Relaxed structures: CoCu3

Films of CoCu3 with (001) faces were cut to different thicknesses. Each has the bulk's composition, and bare surfaces. The in-plane lattice was held at the bulk's, and all atoms relaxed.

The (001) surface of CoCu3 (C2/c), 3.5 Å film, spin-polarized, relaxed in PBEsol:
8
Lattice="5.6151 0 0 -2.249 4.4943 0 0 0 14.7548" pbc="T T F"
Cu 2.521 1.917 6.522
Cu -0.854 3.12 6.509
Cu 1.413 4.136 6.491
Co 0.247 0.872 6.662
Co 4.265 1.332 8.093
Cu 1.991 0.287 8.233
Cu 3.117 3.579 8.246
Cu 0.85 2.562 8.263

The (001) surface of CoCu3 (C2/c), 5.3 Å film, spin-polarized, relaxed in PBEsol:
12
Lattice="5.6151 0 0 -2.249 4.4943 0 0 0 16.5096" pbc="T T F"
Cu 2.552 1.902 6.526
Cu -0.861 3.124 6.504
Cu 1.418 4.151 6.496
Co 0.188 0.873 6.605
Cu 1.995 0.255 8.255
Co 4.282 1.4 8.255
Cu 0.874 2.504 8.255
Cu 3.097 3.617 8.255
Co -0.843 2.933 9.905
Cu 0.33 0.744 10.006
Cu 2.518 1.952 10.013
Cu 1.398 4.208 9.983

The (001) surface of CoCu3 (C2/c), 7.0 Å film, spin-polarized, relaxed in PBEsol:
16
Lattice="5.6151 0 0 -2.249 4.4943 0 0 0 18.2644" pbc="T T F"
Cu 2.544 1.9 6.529
Cu -0.855 3.112 6.495
Cu 1.426 4.15 6.501
Co 0.212 0.864 6.624
Cu 1.995 0.242 8.244
Co 4.282 1.396 8.217
Cu 0.862 2.513 8.255
Cu 3.111 3.603 8.255
Cu 0.299 0.805 10.01
Cu 2.548 1.895 10.01
Co -0.873 3.012 10.048
Cu 1.414 4.166 10.02
Co 3.198 3.544 11.641
Cu 0.865 2.508 11.735
Cu 1.983 0.258 11.763
Cu 4.264 1.296 11.77
